Relaxed structures: Mo6B3C

Biaxial strain was applied to Mo6B3C in the (001) plane. Positive strain is tensile. Indices refer to the conventional cell of the ordered crystal (Amm2). On the tetragonal axes of the simpler crystal in which C and B aren't told apart, (001) is of the type {110}. The atoms and the rest of the lattice relaxed, so that the only stress is the imposed one.

Mo6B3C (Amm2), relaxed in LDA (GPAW):
{"group": "Amm2", "cell": {"a": 3.093, "b": 8.336, "c": 8.389}, "sites": [["B", "2a", 0, 0, 0.1176], ["B", "4d", 0, 0.1138, 0.5006], ["C", "2a", 0, 0, 0.8862], ["Mo", "2b", 0.5, 0, 0.3284], ["Mo", "2b", 0.5, 0, 0.6723], ["Mo", "4d", 0, 0.2487, 0.75], ["Mo", "4e", 0.5, 0.1677, 0.9971]]}

Mo6B3C (Amm2), relaxed in r2SCAN+D3(BJ)-ATM+SOC (our DFT code):
{"group": "Amm2", "cell": {"a": 3.126, "b": 8.411, "c": 8.483}, "sites": [["B", "2a", 0, 0, 0.1181], ["B", "4d", 0, 0.1137, 0.5004], ["C", "2a", 0, 0, 0.8868], ["Mo", "2b", 0.5, 0, 0.3281], ["Mo", "2b", 0.5, 0, 0.6697], ["Mo", "4d", 0, 0.2482, 0.7504], ["Mo", "4e", 0.5, 0.1679, 0.9979]]}

Mo6B3C (Amm2), relaxed in OFR2 (VASP):
{"group": "Amm2", "cell": {"a": 3.106, "b": 8.412, "c": 8.573}, "sites": [["B", "2a", 0, 0, 0.129], ["B", "4d", 0, 0.1189, 0.5005], ["C", "2a", 0, 0, 0.8734], ["Mo", "2b", 0.5, 0, 0.3323], ["Mo", "2b", 0.5, 0, 0.6669], ["Mo", "4d", 0, 0.2481, 0.7506], ["Mo", "4e", 0.5, 0.1638, 0.9981]]}

Mo6B3C (Amm2), -0.5% biaxial strain in the (001) plane, relaxed in r2SCAN (our DFT code) (doubtful: two programs disagree under PBEsol):
{"group": "Amm2", "cell": {"a": 3.117, "b": 8.386, "c": 8.562}, "sites": [["B", "2a", 0, 0, 0.1225], ["B", "4d", 0, 0.1151, 0.5003], ["C", "2a", 0, 0, 0.8822], ["Mo", "2b", 0.5, 0, 0.3294], ["Mo", "2b", 0.5, 0, 0.6678], ["Mo", "4d", 0, 0.2478, 0.7507], ["Mo", "4e", 0.5, 0.1664, 0.998]]}

Mo6B3C (Amm2), -0.5% biaxial strain in the (001) plane, relaxed in PBEsol (our DFT code) (doubtful: two programs disagree under PBEsol):
{"group": "Amm2", "cell": {"a": 3.092, "b": 8.348, "c": 8.54}, "sites": [["B", "2a", 0, 0, 0.1258], ["B", "4d", 0, 0.117, 0.5006], ["C", "2a", 0, 0, 0.877], ["Mo", "2b", 0.5, 0, 0.3311], ["Mo", "2b", 0.5, 0, 0.6692], ["Mo", "4d", 0, 0.2482, 0.7504], ["Mo", "4e", 0.5, 0.1647, 0.9974]]}

Mo6B3C (Amm2), -0.5% biaxial strain in the (001) plane, relaxed in r2SCAN+D3(BJ)-ATM+SOC (our DFT code):
{"group": "Amm2", "cell": {"a": 3.111, "b": 8.369, "c": 8.538}, "sites": [["B", "2a", 0, 0, 0.1217], ["B", "4d", 0, 0.1149, 0.5003], ["C", "2a", 0, 0, 0.8829], ["Mo", "2b", 0.5, 0, 0.3291], ["Mo", "2b", 0.5, 0, 0.6683], ["Mo", "4d", 0, 0.2479, 0.7506], ["Mo", "4e", 0.5, 0.1667, 0.998]]}

Mo6B3C (Amm2), -0.5% biaxial strain in the (001) plane, relaxed in OFR2 (VASP):
{"group": "Amm2", "cell": {"a": 3.09, "b": 8.37, "c": 8.631}, "sites": [["B", "2a", 0, 0, 0.1314], ["B", "4d", 0, 0.12, 0.5003], ["C", "2a", 0, 0, 0.8706], ["Mo", "2b", 0.5, 0, 0.3332], ["Mo", "2b", 0.5, 0, 0.6652], ["Mo", "4d", 0, 0.2477, 0.7509], ["Mo", "4e", 0.5, 0.1632, 0.9985]]}

Mo6B3C (Amm2), -1% biaxial strain in the (001) plane, relaxed in r2SCAN (our DFT code):
{"group": "Amm2", "cell": {"a": 3.101, "b": 8.344, "c": 8.634}, "sites": [["B", "2a", 0, 0, 0.1277], ["B", "4d", 0, 0.117, 0.5003], ["C", "2a", 0, 0, 0.8761], ["Mo", "2b", 0.5, 0, 0.3311], ["Mo", "2b", 0.5, 0, 0.6656], ["Mo", "4d", 0, 0.2474, 0.7511], ["Mo", "4e", 0.5, 0.1647, 0.9984]]}

Mo6B3C (Amm2), -1% biaxial strain in the (001) plane, relaxed in PBEsol (our DFT code):
{"group": "Amm2", "cell": {"a": 3.076, "b": 8.306, "c": 8.601}, "sites": [["B", "2a", 0, 0, 0.1289], ["B", "4d", 0, 0.1183, 0.5005], ["C", "2a", 0, 0, 0.8734], ["Mo", "2b", 0.5, 0, 0.3324], ["Mo", "2b", 0.5, 0, 0.6674], ["Mo", "4d", 0, 0.2479, 0.7507], ["Mo", "4e", 0.5, 0.1638, 0.9978]]}

Mo6B3C (Amm2), -1% biaxial strain in the (001) plane, relaxed in r2SCAN+D3(BJ)-ATM+SOC (our DFT code):
{"group": "Amm2", "cell": {"a": 3.095, "b": 8.327, "c": 8.603}, "sites": [["B", "2a", 0, 0, 0.1262], ["B", "4d", 0, 0.1164, 0.5003], ["C", "2a", 0, 0, 0.8778], ["Mo", "2b", 0.5, 0, 0.3306], ["Mo", "2b", 0.5, 0, 0.6665], ["Mo", "4d", 0, 0.2476, 0.751], ["Mo", "4e", 0.5, 0.1652, 0.9983]]}

Mo6B3C (Amm2), -1% biaxial strain in the (001) plane, relaxed in OFR2 (VASP):
{"group": "Amm2", "cell": {"a": 3.075, "b": 8.328, "c": 8.688}, "sites": [["B", "2a", 0, 0, 0.133], ["B", "4d", 0, 0.1207, 0.5002], ["C", "2a", 0, 0, 0.8689], ["Mo", "2b", 0.5, 0, 0.3338], ["Mo", "2b", 0.5, 0, 0.6636], ["Mo", "4d", 0, 0.2474, 0.7512], ["Mo", "4e", 0.5, 0.1628, 0.9989]]}

Mo6B3C (Amm2), -1.5% biaxial strain in the (001) plane, relaxed in r2SCAN (our DFT code):
{"group": "Amm2", "cell": {"a": 3.085, "b": 8.302, "c": 8.699}, "sites": [["B", "2a", 0, 0, 0.1307], ["B", "4d", 0, 0.1183, 0.5001], ["C", "2a", 0, 0, 0.8725], ["Mo", "2b", 0.5, 0, 0.3322], ["Mo", "2b", 0.5, 0, 0.6635], ["Mo", "4d", 0, 0.247, 0.7515], ["Mo", "4e", 0.5, 0.1638, 0.9989]]}

Mo6B3C (Amm2), -1.5% biaxial strain in the (001) plane, relaxed in PBEsol (our DFT code):
{"group": "Amm2", "cell": {"a": 3.061, "b": 8.264, "c": 8.66}, "sites": [["B", "2a", 0, 0, 0.1311], ["B", "4d", 0, 0.1191, 0.5003], ["C", "2a", 0, 0, 0.871], ["Mo", "2b", 0.5, 0, 0.3332], ["Mo", "2b", 0.5, 0, 0.6656], ["Mo", "4d", 0, 0.2475, 0.751], ["Mo", "4e", 0.5, 0.1633, 0.9982]]}

Mo6B3C (Amm2), -1.5% biaxial strain in the (001) plane, relaxed in LDA (GPAW):
{"group": "Amm2", "cell": {"a": 3.047, "b": 8.211, "c": 8.58}, "sites": [["B", "2a", 0, 0, 0.1297], ["B", "4d", 0, 0.1181, 0.5004], ["C", "2a", 0, 0, 0.8725], ["Mo", "2b", 0.5, 0, 0.3327], ["Mo", "2b", 0.5, 0, 0.6665], ["Mo", "4d", 0, 0.2477, 0.7509], ["Mo", "4e", 0.5, 0.1639, 0.998]]}

Mo6B3C (Amm2), -1.5% biaxial strain in the (001) plane, relaxed in r2SCAN+D3(BJ)-ATM+SOC (our DFT code):
{"group": "Amm2", "cell": {"a": 3.08, "b": 8.285, "c": 8.67}, "sites": [["B", "2a", 0, 0, 0.1297], ["B", "4d", 0, 0.1178, 0.5001], ["C", "2a", 0, 0, 0.8737], ["Mo", "2b", 0.5, 0, 0.3318], ["Mo", "2b", 0.5, 0, 0.6643], ["Mo", "4d", 0, 0.2472, 0.7513], ["Mo", "4e", 0.5, 0.1642, 0.9988]]}

Mo6B3C (Amm2), -1.5% biaxial strain in the (001) plane, relaxed in OFR2 (VASP):
{"group": "Amm2", "cell": {"a": 3.059, "b": 8.286, "c": 8.746}, "sites": [["B", "2a", 0, 0, 0.1343], ["B", "4d", 0, 0.1212, 0.4999], ["C", "2a", 0, 0, 0.8677], ["Mo", "2b", 0.5, 0, 0.3343], ["Mo", "2b", 0.5, 0, 0.6619], ["Mo", "4d", 0, 0.247, 0.7516], ["Mo", "4e", 0.5, 0.1625, 0.9995]]}

Mo6B3C (Amm2), -1.5% biaxial strain in the (001) plane, relaxed in HSE06 (our DFT code):
{"group": "Amm2", "cell": {"a": 3.074, "b": 8.263, "c": 8.616}, "sites": [["B", "2a", 0, 0, 0.1283], ["B", "4d", 0, 0.1175, 0.5003], ["C", "2a", 0, 0, 0.8757], ["Mo", "2b", 0.5, 0, 0.3313], ["Mo", "2b", 0.5, 0, 0.6658], ["Mo", "4d", 0, 0.2472, 0.7512], ["Mo", "4e", 0.5, 0.1642, 0.9978]]}

Mo6B3C (Amm2), -1.5% biaxial strain in the (001) plane, other dimensions held, relaxed in r2SCAN (our DFT code) (doubtful: two programs disagree under PBEsol):
{"group": "Amm2", "cell": {"a": 3.085, "b": 8.302, "c": 8.505}, "sites": [["B", "2a", 0, 0, 0.121], ["B", "4d", 0, 0.1146, 0.5003], ["C", "2a", 0, 0, 0.8834], ["Mo", "2b", 0.5, 0, 0.3288], ["Mo", "2b", 0.5, 0, 0.6686], ["Mo", "4d", 0, 0.2479, 0.7506], ["Mo", "4e", 0.5, 0.1675, 0.9982]]}

Mo6B3C (Amm2), -1.5% biaxial strain in the (001) plane, other dimensions held, relaxed in PBEsol (our DFT code) (doubtful: two programs disagree under PBEsol):
{"group": "Amm2", "cell": {"a": 3.061, "b": 8.264, "c": 8.482}, "sites": [["B", "2a", 0, 0, 0.1239], ["B", "4d", 0, 0.1162, 0.5005], ["C", "2a", 0, 0, 0.879], ["Mo", "2b", 0.5, 0, 0.3303], ["Mo", "2b", 0.5, 0, 0.6698], ["Mo", "4d", 0, 0.2482, 0.7504], ["Mo", "4e", 0.5, 0.1659, 0.9976]]}

Mo6B3C (Amm2), -1.5% biaxial strain in the (001) plane, other dimensions held, relaxed in r2SCAN+D3(BJ)-ATM+SOC (our DFT code):
{"group": "Amm2", "cell": {"a": 3.08, "b": 8.285, "c": 8.483}, "sites": [["B", "2a", 0, 0, 0.1205], ["B", "4d", 0, 0.1145, 0.5003], ["C", "2a", 0, 0, 0.8838], ["Mo", "2b", 0.5, 0, 0.3286], ["Mo", "2b", 0.5, 0, 0.6689], ["Mo", "4d", 0, 0.248, 0.7506], ["Mo", "4e", 0.5, 0.1677, 0.9981]]}

Mo6B3C (Amm2), -1.5% biaxial strain in the (001) plane, other dimensions held, relaxed in OFR2 (VASP):
{"group": "Amm2", "cell": {"a": 3.059, "b": 8.286, "c": 8.574}, "sites": [["B", "2a", 0, 0, 0.1294], ["B", "4d", 0, 0.1189, 0.5003], ["C", "2a", 0, 0, 0.873], ["Mo", "2b", 0.5, 0, 0.3323], ["Mo", "2b", 0.5, 0, 0.666], ["Mo", "4d", 0, 0.2478, 0.7508], ["Mo", "4e", 0.5, 0.1643, 0.9985]]}
